Relaxed structures: WMoS4

In WMoS4, one Mo atom in 6 (site 1 of 2) was replaced by Sc, Nb or Bi. All runs used one cell of 36 atoms, in which the atoms and the lattice relaxed.

WMoS4 (Cm), relaxed in r2SCAN+D3(BJ):
{"group": "Cm", "cell": {"a": 5.491, "b": 3.17, "c": 24.751, "beta": 94.25}, "sites": [["Mo", "2a", 0.0003, 0, 0.0009], ["Mo", "2a", 0.25, 0.5, 0.25], ["S", "2a", 0.0623, 0, 0.1871], ["S", "2a", 0.0626, 0.5, 0.6879], ["S", "2a", 0.1043, 0, 0.3129], ["S", "2a", 0.1048, 0.5, 0.8142], ["S", "2a", 0.3123, 0.5, 0.4369], ["S", "2a", 0.3126, 0, 0.938], ["S", "2a", 0.3545, 0.5, 0.5633], ["S", "2a", 0.3546, 0, 0.0638], ["W", "2a", 0, 0.5, 0.5001], ["W", "2a", 0.2503, 0, 0.751]]}

WMoS4 (Cm), relaxed in rVV10:
{"group": "Cm", "cell": {"a": 5.572, "b": 3.217, "c": 24.862, "beta": 94.29}, "sites": [["Mo", "2a", 0.0003, 0, 0.0009], ["Mo", "2a", 0.25, 0.5, 0.25], ["S", "2a", 0.0621, 0, 0.1865], ["S", "2a", 0.0623, 0.5, 0.6871], ["S", "2a", 0.1046, 0, 0.3136], ["S", "2a", 0.105, 0.5, 0.8148], ["S", "2a", 0.312, 0.5, 0.4363], ["S", "2a", 0.3124, 0, 0.9374], ["S", "2a", 0.3547, 0.5, 0.564], ["S", "2a", 0.3549, 0, 0.0644], ["W", "2a", 0, 0.5, 0.5001], ["W", "2a", 0.2503, 0, 0.751]]}

WMoS4 (started in Cm), relaxed in r2SCAN+D3(BJ)-ATM:
{"group": "R3m", "cell": {"a": 3.174, "c": 74.928}, "sites": [["Mo", "3a", 0, 0, 0.25], ["Mo", "3a", 0, 0, 0.9997], ["S", "3a", 0, 0, 0.1458], ["S", "3a", 0, 0, 0.1874], ["S", "3a", 0, 0, 0.3955], ["S", "3a", 0, 0, 0.4372], ["S", "3a", 0, 0, 0.6457], ["S", "3a", 0, 0, 0.6871], ["S", "3a", 0, 0, 0.8959], ["S", "3a", 0, 0, 0.9374], ["W", "3a", 0, 0, 0.4999], ["W", "3a", 0, 0, 0.7497]]}

WMoS4 (Cm), relaxed in HSE06+D3(BJ):
{"group": "Cm", "cell": {"a": 5.404, "b": 3.12, "c": 23.773, "beta": 94.31}, "sites": [["Mo", "2a", 0.25, 0, 0.75], ["Mo", "2a", 0.4997, 0.5, 0.9992], ["S", "2a", 0.1448, 0, 0.4339], ["S", "2a", 0.1448, 0.5, 0.9339], ["S", "2a", 0.188, 0.5, 0.0644], ["S", "2a", 0.1883, 0, 0.5656], ["S", "2a", 0.3946, 0, 0.1832], ["S", "2a", 0.3951, 0.5, 0.6847], ["S", "2a", 0.4381, 0, 0.3149], ["S", "2a", 0.4382, 0.5, 0.8152], ["W", "2a", 0.2497, 0.5, 0.2491], ["W", "2a", 0.4999, 0, 0.4998]]}

Sc substituting for Mo (site 1 of 2) in WMoS4 (Cm), 1 in 6, spin-polarized, relaxed in r2SCAN+D3(BJ):
36
Lattice="4.8109 -2.7776 -0.0003 4.811 2.7776 -0.0001 -1.6048 0.9265 24.3957" pbc="T T T"
S 3.207 -1.852 1.498
S 1.604 0.926 1.498
S 4.811 0.926 1.498
S 1.603 -0.926 4.531
S 4.811 -0.926 4.531
S 3.207 1.852 4.531
W 3.207 -1.852 6.078
W 1.603 0.926 6.078
W 4.811 0.926 6.078
S 1.603 -0.926 7.623
S 4.811 -0.926 7.623
S 3.207 1.852 7.623
S -0.001 0 10.663
S 3.207 0 10.662
S 6.414 0 10.662
W 1.603 -0.926 12.208
W 4.81 -0.925 12.208
W 3.207 1.852 12.208
S -0.001 0 13.755
S 3.207 0 13.751
S 6.414 0 13.751
S 3.106 -1.793 16.744
S 4.81 0.811 16.744
S 1.703 0.984 16.744
Sc -0.001 0.001 18.3
Mo 3.206 0.001 18.303
Mo 6.414 0.001 18.303
S 3.108 -1.795 19.856
S 4.81 0.813 19.856
S 1.701 0.983 19.856
S 1.601 -0.925 22.813
S 4.81 -0.926 22.813
S 3.207 1.853 22.813
Mo 3.206 -1.851 24.354
Mo 1.603 0.927 24.354
Mo 4.81 0.926 24.354

Sc substituting for Mo (site 1 of 2) in WMoS4 (Cm), 1 in 6, spin-polarized, relaxed in rVV10:
36
Lattice="4.8803 -2.8176 -0.0003 4.8803 2.8176 -0.0002 -1.6281 0.94 24.5108" pbc="T T T"
S 3.254 -1.879 1.527
S 1.627 0.939 1.528
S 4.881 0.939 1.527
S 1.626 -0.939 4.536
S 4.88 -0.939 4.536
S 3.253 1.879 4.536
W 3.253 -1.878 6.106
W 1.627 0.939 6.106
W 4.88 0.939 6.106
S 1.627 -0.939 7.675
S 4.88 -0.939 7.675
S 3.253 1.879 7.675
S -0.001 0.001 10.692
S 3.253 0.001 10.691
S 6.506 0.001 10.691
W 1.626 -0.939 12.261
W 4.879 -0.939 12.261
W 3.253 1.879 12.261
S -0.001 0 13.832
S 3.253 0 13.828
S 6.506 0 13.828
S 3.157 -1.823 16.806
S 4.879 0.83 16.806
S 1.721 0.995 16.806
Sc -0.001 0.001 18.384
Mo 3.252 0.001 18.386
Mo 6.506 0.001 18.386
S 3.158 -1.823 19.96
S 4.879 0.831 19.96
S 1.72 0.994 19.96
S 1.624 -0.938 22.913
S 4.879 -0.94 22.913
S 3.254 1.88 22.913
Mo 3.252 -1.878 24.477
Mo 1.626 0.94 24.477
Mo 4.879 0.939 24.477

Sc substituting for Mo (site 1 of 2) in WMoS4 (Cm), 1 in 6, spin-polarized, relaxed in r2SCAN+D3(BJ)-ATM:
36
Lattice="4.8162 -2.7806 -0.0003 4.8162 2.7806 -0.0001 -1.6065 0.9275 24.6628" pbc="T T T"
S 3.211 -1.854 1.496
S 1.606 0.927 1.496
S 4.817 0.927 1.496
S 1.605 -0.927 4.6
S 4.816 -0.927 4.6
S 3.211 1.854 4.6
W 3.211 -1.854 6.147
W 1.605 0.927 6.147
W 4.816 0.927 6.147
S 1.605 -0.927 7.692
S 4.816 -0.927 7.692
S 3.211 1.854 7.692
S -0.001 0 10.796
S 3.21 0 10.795
S 6.421 0 10.795
W 1.605 -0.927 12.341
W 4.816 -0.926 12.341
W 3.21 1.854 12.341
S -0.001 0 13.889
S 3.21 0 13.885
S 6.421 0 13.885
S 3.107 -1.794 16.943
S 4.815 0.809 16.943
S 1.707 0.987 16.943
Sc -0.001 0.001 18.497
Mo 3.21 0.001 18.503
Mo 6.421 0.001 18.503
S 3.112 -1.797 20.056
S 4.815 0.814 20.056
S 1.703 0.984 20.056
S 1.603 -0.926 23.078
S 4.815 -0.927 23.078
S 3.211 1.855 23.078
Mo 3.209 -1.853 24.619
Mo 1.605 0.928 24.619
Mo 4.815 0.927 24.619

Nb substituting for Mo (site 1 of 2) in WMoS4 (Cm), 1 in 6, spin-polarized, relaxed in r2SCAN+D3(BJ):
36
Lattice="4.7809 -2.7603 -0.0001 4.7809 2.7603 -0.0001 -1.5942 0.9204 24.3844" pbc="T T T"
S 3.187 -1.84 1.493
S 1.594 0.92 1.493
S 4.781 0.92 1.493
S 1.593 -0.92 4.522
S 4.781 -0.92 4.522
S 3.187 1.84 4.522
W 3.187 -1.84 6.075
W 1.593 0.92 6.075
W 4.781 0.92 6.075
S 1.594 -0.92 7.627
S 4.781 -0.92 7.627
S 3.187 1.84 7.627
S 0 0 10.67
S 3.187 0 10.67
S 6.374 0 10.67
W 1.593 -0.92 12.223
W 4.781 -0.92 12.222
W 3.187 1.84 12.223
S 0 0 13.774
S 3.187 0 13.773
S 6.374 0 13.773
S 3.157 -1.822 16.726
S 1.624 0.938 16.726
S 4.78 0.885 16.726
Nb 0 0 18.283
Mo 3.187 0 18.283
Mo 6.374 0 18.283
S 3.158 -1.823 19.838
S 1.622 0.937 19.839
S 4.781 0.887 19.838
S 1.593 -0.919 22.786
S 4.78 -0.92 22.786
S 3.187 1.841 22.786
Mo 3.187 -1.84 24.333
Mo 1.593 0.921 24.333
Mo 4.78 0.92 24.333

Nb substituting for Mo (site 1 of 2) in WMoS4 (Cm), 1 in 6, spin-polarized, relaxed in rVV10:
36
Lattice="4.8508 -2.8006 -0.0002 4.8508 2.8006 -0.0001 -1.6177 0.934 24.5439" pbc="T T T"
S 3.234 -1.867 1.525
S 1.617 0.933 1.525
S 4.851 0.934 1.525
S 1.617 -0.934 4.539
S 4.851 -0.934 4.539
S 3.234 1.867 4.539
W 3.234 -1.867 6.116
W 1.617 0.933 6.116
W 4.851 0.933 6.116
S 1.617 -0.934 7.691
S 4.851 -0.934 7.691
S 3.234 1.867 7.691
S 0 0 10.716
S 3.233 0 10.715
S 6.467 0 10.715
W 1.617 -0.933 12.292
W 4.85 -0.933 12.292
W 3.233 1.867 12.292
S 0 0 13.867
S 3.233 0 13.866
S 6.467 0 13.866
S 3.204 -1.85 16.823
S 4.85 0.9 16.823
S 1.645 0.951 16.823
Nb -0.001 0.001 18.402
Mo 3.233 0.001 18.402
Mo 6.467 0.001 18.402
S 3.205 -1.851 19.979
S 1.644 0.95 19.979
S 4.85 0.902 19.979
S 1.616 -0.933 22.933
S 4.85 -0.934 22.933
S 3.234 1.868 22.933
Mo 3.233 -1.867 24.502
Mo 1.616 0.934 24.502
Mo 4.85 0.934 24.502

Nb substituting for Mo (site 1 of 2) in WMoS4 (Cm), 1 in 6, spin-polarized, relaxed in r2SCAN+D3(BJ)-ATM:
36
Lattice="4.7868 -2.7637 0 4.7868 2.7637 0 -1.5959 0.9214 24.6477" pbc="T T T"
S 3.191 -1.842 1.491
S 1.596 0.921 1.491
S 4.787 0.921 1.491
S 1.596 -0.921 4.59
S 4.787 -0.921 4.59
S 3.191 1.842 4.59
W 3.191 -1.842 6.143
W 1.596 0.921 6.143
W 4.787 0.921 6.143
S 1.596 -0.921 7.695
S 4.787 -0.921 7.695
S 3.191 1.842 7.695
S 0 0 10.803
S 3.191 0 10.803
S 6.382 0 10.803
W 1.596 -0.921 12.356
W 4.787 -0.921 12.356
W 3.191 1.842 12.356
S 0 0 13.907
S 3.191 0 13.906
S 6.382 0 13.906
S 3.16 -1.825 16.922
S 1.626 0.939 16.922
S 4.786 0.886 16.922
Nb 0 0 18.479
Mo 3.191 0 18.479
Mo 6.382 0 18.479
S 3.162 -1.826 20.035
S 1.624 0.938 20.035
S 4.786 0.888 20.035
S 1.595 -0.921 23.046
S 4.787 -0.922 23.046
S 3.191 1.843 23.046
Mo 3.191 -1.842 24.593
Mo 1.595 0.921 24.593
Mo 4.787 0.921 24.593

Bi substituting for Mo (site 1 of 2) in WMoS4 (Cm), 1 in 6, spin-polarized, relaxed in r2SCAN+D3(BJ) (doubtful):
36
Lattice="4.8455 -2.7976 -0.0001 4.8455 2.7975 0 -1.6156 0.9328 24.616" pbc="T T T"
Mo -0.001 0 0.031
Mo 3.231 0 0.031
Mo 6.461 -0.001 0.031
S 3.23 -1.865 1.564
S 1.615 0.932 1.564
S 4.846 0.933 1.564
S 1.615 -0.933 4.593
S 4.845 -0.933 4.593
S 3.23 1.865 4.593
W 3.23 -1.865 6.132
W 1.615 0.933 6.132
W 4.846 0.932 6.132
S 1.615 -0.933 7.67
S 4.846 -0.933 7.67
S 3.23 1.865 7.67
S 0 0 10.713
S 3.23 0 10.712
S 6.46 0 10.712
W 1.614 -0.932 12.251
W 4.845 -0.933 12.251
W 3.231 1.865 12.251
S 0 0 13.797
S 3.23 0 13.786
S 6.46 0 13.786
S 2.991 -1.727 16.837
S 4.845 0.657 16.838
S 1.854 1.071 16.838
Bi 0 0 18.439
Mo 3.23 0 18.467
Mo 6.46 0.001 18.467
S 3.008 -1.736 20.084
S 4.845 0.676 20.084
S 1.837 1.061 20.084
S 1.612 -0.931 23.113
S 4.845 -0.935 23.113
S 3.233 1.867 23.113

Bi substituting for Mo (site 1 of 2) in WMoS4 (Cm), 1 in 6, spin-polarized, relaxed in rVV10:
36
Lattice="4.921 -2.8411 -0.0003 4.9209 2.841 -0.0001 -1.6416 0.9478 24.7011" pbc="T T T"
Mo -0.001 0 0.039
Mo 3.282 0 0.039
Mo 6.562 -0.001 0.038
S 3.28 -1.894 1.592
S 1.641 0.946 1.593
S 4.922 0.947 1.592
S 1.64 -0.947 4.595
S 4.921 -0.947 4.595
S 3.28 1.894 4.595
W 3.28 -1.894 6.156
W 1.64 0.947 6.156
W 4.921 0.947 6.156
S 1.64 -0.947 7.716
S 4.921 -0.947 7.716
S 3.281 1.894 7.716
S -0.001 0 10.727
S 3.28 0 10.725
S 6.561 0 10.725
W 1.639 -0.946 12.287
W 4.92 -0.947 12.286
W 3.281 1.895 12.287
S 3.28 0 13.843
S 6.561 0 13.843
S -0.001 0 13.857
S 3.025 -1.746 16.871
S 4.92 0.654 16.871
S 1.893 1.095 16.871
Bi -0.001 0.001 18.498
Mo 3.279 0.001 18.529
Mo 6.56 0.001 18.529
S 3.043 -1.757 20.172
S 4.92 0.674 20.172
S 1.876 1.084 20.172
S 4.92 -0.95 23.183
S 1.636 -0.945 23.183
S 3.283 1.897 23.183

Bi substituting for Mo (site 1 of 2) in WMoS4 (Cm), 1 in 6, spin-polarized, relaxed in r2SCAN+D3(BJ)-ATM:
36
Lattice="4.8505 -2.8004 -0.0002 4.8505 2.8005 -0.0001 -1.6178 0.9341 24.8986" pbc="T T T"
Mo -0.001 0 0.032
Mo 3.234 0 0.032
Mo 6.467 -0.001 0.032
S 3.233 -1.867 1.566
S 1.617 0.933 1.566
S 4.851 0.934 1.566
S 1.617 -0.933 4.664
S 4.85 -0.933 4.664
S 3.233 1.867 4.664
W 3.233 -1.867 6.203
W 1.617 0.934 6.204
W 4.85 0.934 6.203
S 1.617 -0.933 7.742
S 4.85 -0.933 7.742
S 3.234 1.867 7.742
S -0.001 0 10.852
S 3.233 0 10.85
S 6.467 0 10.85
W 1.616 -0.933 12.39
W 4.85 -0.934 12.39
W 3.233 1.867 12.39
S 0 0 13.935
S 3.233 0 13.926
S 6.467 0 13.926
S 2.993 -1.728 17.049
S 4.849 0.657 17.048
S 1.855 1.072 17.049
Bi -0.001 0.001 18.656
Mo 3.233 0.001 18.678
Mo 6.466 0.001 18.678
S 3.007 -1.736 20.297
S 4.849 0.673 20.297
S 1.842 1.064 20.297
S 1.614 -0.932 23.396
S 4.85 -0.935 23.396
S 3.235 1.869 23.396
